C6H6Te6 (P21/c)

This crystal was derived from C6H6S6 (P21/c) by replacing S by Te.

How was it computed?
The geometry is from r2SCAN+D3(BJ) (our DFT code, 500 eV cutoff) under symmetry constraints. Single-point runs followed with the hybrid HSE06+D3(BJ) (our DFT code).

Computing times, on virtual CPUs of a shared AMD EPYC server
Method | k-points | One run
r2SCAN+D3(BJ) (our DFT code) | 3×4×2 | 2.3 min on 2 CPUs
r2SCAN+D3(BJ) (VASP) | 3×4×2 | not given
r2SCAN+SOC (our DFT code) | 3×4×2 | 47 s on 8 CPUs
r2SCANh (VASP) | 2×2×1 | not given
HSE06+D3(BJ) (our DFT code) | 2×3×2 | 85 s on 4 CPUs
One run is the wall time to compute the 36-atom cell from scratch, at fixed geometry with those k-points, plus any analysis of its bands, orbitals and charges, which differs between methods. Semilocal runs correct the energies, forces and stresses of HSE06+D3(BJ) (our DFT code) for a coarse k-mesh, and a single run's time leaves them out.

Spin-orbit coupling is left out of the properties listed below, though the crystal holds Te. The formation energy's elemental references include diamond-cubic C. The HSE06+D3(BJ) k-mesh is coarse, which can put its gap about 0.05 eV off.

Where are the atoms?
data_C6H6Te6
_symmetry_space_group_name_H-M 'P21/c'
_symmetry_Int_Tables_number 14
_cell_length_a 9.243
_cell_length_b 6.665
_cell_length_c 11.317
_cell_angle_alpha 90
_cell_angle_beta 105.26
_cell_angle_gamma 90
loop_
_atom_site_label
_atom_site_fract_x
_atom_site_fract_y
_atom_site_fract_z
H1 0.0479 0.1917 0.4455
H2 0.4749 0.3824 0.4141
H3 0.4616 0.0424 0.3376
C1 0.0674 0.0398 0.4827
C2 0.5774 0.3009 0.4158
C3 0.5703 0.1133 0.3741
Te1 0.1256 0.868 0.3379
Te2 0.7782 0.0526 0.0048
Te3 0.2561 0.4236 0.1471

What does the calculation predict?
Property | Method and value
Band gap (eV) | r2SCAN+D3(BJ) gives 2.02, HSE06+D3(BJ) gives 2.57
Formation energy (eV/atom) | r2SCAN+D3(BJ) gives 0.299
Volume per atom (Å³) | r2SCAN+D3(BJ) gives 18.68

In r2SCAN+D3(BJ) the gap is indirect; the valence edge is mainly Te p; the conduction edge is mainly Te p. The machine-learned potential MACE-MPA-0+D3(BJ) has no result, as it relaxes the parent to another structure.

What is known of its stability?
At 0 K, rVV10 in our DFT code finds no imaginary vibration at the zone centre. In r2SCAN+D3(BJ) it is unstable against its elements.